Relaxed structures: NiCrO4

The amount of Nb in NiCrO4 was varied, by putting it in place of one Cr atom in cells of 36 and 24 atoms. In each cell the atoms and the lattice relaxed.

Nb substituting for Cr in NiCrO4 (Cmcm), 16.7% Nb, spin-polarized, relaxed in PBEsol (VASP):
{"group": "C2", "cell": {"a": 13.287, "b": 8.113, "c": 8.167, "beta": 113.56}, "sites": [["Cr", "2a", 0, 0.9404, 0], ["Cr", "4c", 0.1661, 0.2264, 0.831], ["Cr", "4c", 0.1673, 0.4399, 0.3335], ["Nb", "2b", 0, 0.7293, 0.5], ["Ni", "4c", 0.085, 0.0891, 0.4149], ["Ni", "4c", 0.0857, 0.5802, 0.9215], ["Ni", "4c", 0.2476, 0.0812, 0.2448], ["O", "4c", 0.0721, 0.819, 0.9305], ["O", "4c", 0.0789, 0.1107, 0.6564], ["O", "4c", 0.0791, 0.8612, 0.4199], ["O", "4c", 0.0798, 0.5563, 0.1618], ["O", "4c", 0.086, 0.0617, 0.1709], ["O", "4c", 0.0946, 0.5958, 0.6888], ["O", "4c", 0.0951, 0.3203, 0.4057], ["O", "4c", 0.096, 0.3438, 0.9081], ["O", "4c", 0.238, 0.3184, 0.2604], ["O", "4c", 0.2407, 0.3458, 0.7646], ["O", "4c", 0.249, 0.0618, 0.4952], ["O", "4c", 0.2498, 0.1035, 0.9984]]}

Nb substituting for Cr in NiCrO4 (Cmcm), 25% Nb, spin-polarized, relaxed in PBEsol (VASP):
{"group": "Imm2", "cell": {"a": 5.492, "b": 12.09, "c": 8.141}, "sites": [["Cr", "2b", 0, 0.5, 0.3583], ["Cr", "4d", 0, 0.2515, 0.6436], ["Nb", "2a", 0, 0, 0.3513], ["Ni", "4d", 0, 0.1277, 0.9943], ["Ni", "4d", 0, 0.3753, 0.0053], ["O", "4c", 0.2264, 0.5, 0.9906], ["O", "4c", 0.2388, 0, 0.9742], ["O", "4d", 0, 0.1202, 0.2209], ["O", "4d", 0, 0.1432, 0.7636], ["O", "4d", 0, 0.3585, 0.7654], ["O", "4d", 0, 0.3915, 0.2407], ["O", "8e", 0.2442, 0.251, 0.0232]]}
